Crystal record: SrCaGeO4 (Cmcm)

This crystal was modelled from Ca2GeO4 (I4/mmm) by replacing 50% of the Ca by Sr in an ordered pattern.

The geometry is from HSE06 (VASP, 520 eV cutoff) under symmetry constraints. Single-point runs followed with TASK (GPAW). Values from r2SCAN (VASP) and the machine-learned potential MACE-MPA-0 follow a separate relaxation.

Computing times, on virtual CPUs of a shared AMD EPYC server
Method | k-points | One run
HSE06 (VASP) | 3×3×3 | not given
r2SCAN (VASP) | 5×5×5 | not given
TASK (GPAW) | 5×5×5 | 9.4 min on 4 CPUs
PBEsol0 (VASP) | 3×3×3 | not given
MACE-MPA-0 | n/a | under 1 s on 1 CPU
One run is the wall time to compute the 14-atom cell from scratch, at fixed geometry with those k-points, plus any analysis of its bands, orbitals and charges, which differs between methods. Semilocal runs correct the energies, forces and stresses of HSE06 (VASP) for a coarse k-mesh, and a single run's time leaves them out.

The HSE06 k-mesh is coarse, which can put its gap about 0.05 eV off.

The crystal is orthorhombic, Cmcm (No. 63), with a = 5.352 Å, b = 12.054 Å, c = 5.354 Å. Its sites are O 8d (1/4, 1/4, 0), 4c (0, 0.0960, 3/4), 4c (0, 0.5904, 1/4); Sr 4c (0, 0.1030, 1/4); Ca 4c (0, 0.3926, 1/4); Ge 4c (0, 0.7489, 1/4). Ge has 6 O at 1.87 to 1.91 Å.

Band gap (eV): HSE06 gives 4.81, r2SCAN gives 3.62, TASK gives 4.52
Formation energy (eV/atom): HSE06 gives −2.534, r2SCAN gives −2.712, MACE-MPA-0 gives −2.573
Volume per atom (Å³): HSE06 gives 12.34, r2SCAN gives 12.40, MACE-MPA-0 gives 12.80
Bulk modulus (GPa): MACE-MPA-0 gives 130
Harmonic-mean electron mass (m_e): r2SCAN gives 0.420, TASK gives 0.483

In HSE06 the gap is direct in this ordered cell; the valence edge is mainly O p; the conduction edge is mainly Ge s and O s.

At 0 K, MACE-MPA-0 finds it unstable, with imaginary vibration at the zone centre (down to 71i cm⁻¹). Its HSE06 energy of mixing from Ca2GeO4 and Sr2GeO4 in the I4/mmm structure is +14 meV/atom.